Relaxed structures: Zn2Cr3O8

Films of Zn2Cr3O8 with (100) faces were cut to different thicknesses. Each has the bulk's composition, and bare surfaces. Indices refer to the conventional cell of the ordered crystal (C2/m). The in-plane lattice was held at the bulk's, and all atoms relaxed.

Zn2Cr3O8 (C2/m), spin-polarized, relaxed in r2SCAN:
{"group": "C2/m", "cell": {"a": 10.131, "b": 5.822, "c": 4.965, "beta": 110.93}, "sites": [["Cr", "2a", 0, 0, 0], ["Cr", "4h", 0, 0.2613, 0.5], ["O", "4i", 0.1099, 0, 0.7449], ["O", "4i", 0.1105, 0.5, 0.7151], ["O", "8j", 0.102, 0.2325, 0.254], ["Zn", "4i", 0.1865, 0.5, 0.1436]]}

Zn2Cr3O8 (C2/m), spin-polarized, relaxed in PBEsol:
{"group": "C2/m", "cell": {"a": 10.116, "b": 5.797, "c": 4.934, "beta": 110.91}, "sites": [["Cr", "2a", 0, 0, 0], ["Cr", "4h", 0, 0.2617, 0.5], ["O", "4i", 0.1096, 0, 0.7459], ["O", "4i", 0.11, 0.5, 0.715], ["O", "8j", 0.1029, 0.2313, 0.2565], ["Zn", "4i", 0.1866, 0.5, 0.1463]]}

The (100) surface of Zn2Cr3O8 (C2/m), 4.7 Å film, spin-polarized, relaxed in r2SCAN:
13
Lattice="5.8221 0 0 0 4.9646 0 0 0 16.5265" pbc="T T F"
Zn 0 3.176 6.798
O 0 0.045 7.168
O 1.573 2.276 7.252
O 4.249 2.276 7.252
O 2.911 4.804 7.338
Cr 1.443 0.668 8.263
Cr 4.379 0.668 8.263
Cr 2.911 3.15 8.263
O 2.911 1.497 9.189
O 1.573 4.025 9.275
O 4.249 4.025 9.275
O 0 1.291 9.358
Zn 0 3.125 9.729

The (100) surface of Zn2Cr3O8 (C2/m), 4.7 Å film, spin-polarized, relaxed in PBEsol:
13
Lattice="5.7966 0 0 0 4.9339 0 0 0 16.5265" pbc="T T F"
Zn 0 3.153 6.82
O 0 0.058 7.164
O 1.572 2.247 7.24
O 4.225 2.247 7.24
O 2.898 4.766 7.345
Cr 1.431 0.664 8.263
Cr 4.366 0.664 8.263
Cr 2.898 3.131 8.263
O 2.898 1.496 9.181
O 1.572 4.015 9.286
O 4.225 4.015 9.286
O 0 1.27 9.362
Zn 0 3.109 9.707

The (100) surface of Zn2Cr3O8 (C2/m), 9.5 Å film, spin-polarized, relaxed in r2SCAN:
26
Lattice="5.8221 0 0 0 4.9646 0 0 0 21.2518" pbc="T T F"
Zn 0 3.275 6.853
O 0 0.165 7.027
O 1.606 2.339 7.202
O 4.216 2.339 7.202
O 2.911 4.914 7.357
Cr 1.412 0.811 8.151
Cr 4.41 0.811 8.151
Cr 2.911 3.299 8.343
O 1.498 4.069 9.171
O 4.324 4.069 9.171
O 0 1.362 9.251
O 2.911 1.585 9.294
Zn 0 3.217 10.074
Zn 2.911 1.269 11.178
O 0 2.901 11.958
O 2.911 3.124 12.001
O 1.413 0.417 12.081
O 4.409 0.417 12.081
Cr 0 1.187 12.909
Cr 1.499 3.676 13.101
Cr 4.323 3.676 13.101
O 0 4.537 13.894
O 1.305 2.148 14.05
O 4.517 2.148 14.05
O 2.911 4.322 14.225
Zn 2.911 1.211 14.399

The (100) surface of Zn2Cr3O8 (C2/m), 9.5 Å film, spin-polarized, relaxed in PBEsol:
26
Lattice="5.7966 0 0 0 4.9339 0 0 0 21.2518" pbc="T T F"
Zn 0 3.194 6.896
O 0 0.126 7.077
O 1.608 2.285 7.193
O 4.188 2.285 7.193
O 2.898 4.837 7.371
Cr 1.395 0.747 8.188
Cr 4.401 0.747 8.188
Cr 2.898 3.218 8.288
O 1.506 4.04 9.177
O 4.291 4.04 9.177
O 0 1.361 9.267
O 2.898 1.538 9.291
Zn 0 3.2 10.066
Zn 2.898 1.258 11.185
O 0 2.92 11.961
O 2.898 3.098 11.985
O 1.392 0.419 12.075
O 4.404 0.419 12.075
Cr 0 1.241 12.963
Cr 1.503 3.711 13.064
Cr 4.294 3.711 13.064
O 0 4.556 13.881
O 1.29 2.174 14.059
O 4.507 2.174 14.059
O 2.898 4.333 14.175
Zn 2.898 1.265 14.356

The (100) surface of Zn2Cr3O8 (C2/m), 14.2 Å film, spin-polarized, relaxed in r2SCAN:
39
Lattice="5.8221 0 0 0 4.9646 0 0 0 25.9771" pbc="T T F"
Zn 0 3.263 6.845
O 0 0.152 7.025
O 1.606 2.326 7.196
O 4.216 2.326 7.196
O 2.911 4.903 7.35
Cr 1.414 0.799 8.148
Cr 4.408 0.799 8.148
Cr 2.911 3.286 8.334
O 0 1.357 9.244
O 1.499 4.059 9.161
O 4.323 4.059 9.161
O 2.911 1.574 9.293
Zn 0 3.204 10.048
Zn 2.911 1.297 11.203
O 2.911 3.154 11.938
O 1.356 0.444 12.022
O 4.466 0.444 12.022
O 0 2.999 11.953
Cr 0 1.336 12.989
Cr 1.525 3.818 12.989
Cr 4.298 3.818 12.989
O 1.356 2.228 13.955
O 4.466 2.228 13.955
O 2.911 4.483 14.039
O 0 4.638 14.024
Zn 2.911 1.375 14.774
Zn 0 4.433 15.929
O 2.911 1.098 16.684
O 0 1.315 16.733
O 1.499 3.578 16.816
O 4.323 3.578 16.816
Cr 2.911 4.351 17.643
Cr 1.414 1.873 17.829
Cr 4.408 1.873 17.829
O 2.911 2.733 18.627
O 1.606 0.346 18.782
O 4.216 0.346 18.782
O 0 2.52 18.952
Zn 0 4.374 19.132

The (100) surface of Zn2Cr3O8 (C2/m), 14.2 Å film, spin-polarized, relaxed in PBEsol:
39
Lattice="5.7966 0 0 0 4.9339 0 0 0 25.9771" pbc="T T F"
Zn 0 3.206 6.895
O 0 0.136 7.081
O 1.608 2.294 7.191
O 4.189 2.294 7.191
O 2.898 4.846 7.368
Cr 1.399 0.759 8.19
Cr 4.398 0.759 8.19
Cr 2.898 3.226 8.287
O 1.507 4.05 9.173
O 4.289 4.05 9.173
O 0 1.376 9.262
O 2.898 1.55 9.296
Zn 0 3.21 10.056
Zn 2.898 1.28 11.213
O 2.898 3.134 11.943
O 1.343 0.434 12.013
O 4.454 0.434 12.013
O 0 2.979 11.959
Cr 0 1.328 12.989
Cr 1.521 3.795 12.989
Cr 4.275 3.795 12.989
O 1.343 2.222 13.964
O 4.454 2.222 13.964
O 2.898 4.456 14.034
O 0 4.61 14.018
Zn 2.898 1.375 14.764
Zn 0 4.379 15.921
O 2.898 1.106 16.681
O 0 1.28 16.715
O 1.507 3.54 16.804
O 4.289 3.54 16.804
Cr 2.898 4.364 17.69
Cr 1.399 1.897 17.787
Cr 4.398 1.897 17.787
O 2.898 2.744 18.609
O 1.608 0.362 18.786
O 4.189 0.362 18.786
O 0 2.519 18.896
Zn 0 4.384 19.082
